CdIn2GeSb4 (I-42m)

CdIn2GeSb4 was modelled from CdIn2GeAs4 (I-42m) by replacing As by Sb.

How was it computed?
The geometry is from r2SCAN (VASP, 500 eV cutoff) under symmetry constraints. Values from PBEsol (GPAW) and the machine-learned potential MACE-MPA-0 follow a separate relaxation.

Computing times, on virtual CPUs of a shared Intel Xeon server
Method | k-points | One run
r2SCAN (VASP) | 8×8×8 | not given
r2SCAN (GPAW) | 8×8×8 | 9.3 min on 8 CPUs
PBEsol (GPAW) | 8×8×8 | 3.1 min on 8 CPUs
TM (VASP) | 8×8×8 | not given
MACE-MPA-0 | n/a | under 1 s on 1 CPU
One run is the wall time to compute the 8-atom cell from scratch, at fixed geometry with those k-points, plus any analysis of its bands, orbitals and charges, which differs between methods.

Where are the atoms?
data_CdIn2GeSb4
_symmetry_space_group_name_H-M 'I-42m'
_symmetry_Int_Tables_number 121
_cell_length_a 6.482
_cell_length_b 6.482
_cell_length_c 12.726
_cell_angle_alpha 90
_cell_angle_beta 90
_cell_angle_gamma 90
loop_
_atom_site_label
_atom_site_fract_x
_atom_site_fract_y
_atom_site_fract_z
Ge1 0 0 0.5
Sb1 0.2609 0.2609 0.1197
Cd1 0 0 0
In1 0 0.5 0.25

Cd has 4 Sb at 2.84 Å; In has 4 Sb at 2.83 Å; Ge has 4 Sb at 2.67 Å.

What does the calculation predict?
Property | Method and value
Formation energy (eV/atom) | r2SCAN gives −0.125, PBEsol gives −0.011, MACE-MPA-0 gives −0.037
Volume per atom (Å³) | r2SCAN gives 33.42, PBEsol gives 32.50, MACE-MPA-0 gives 34.39
Bulk modulus (GPa) | MACE-MPA-0 gives 42

It has no band gap in r2SCAN.

What is known of its stability?
At 0 K, MACE-MPA-0 finds no imaginary vibration in a supercell of 64 atoms.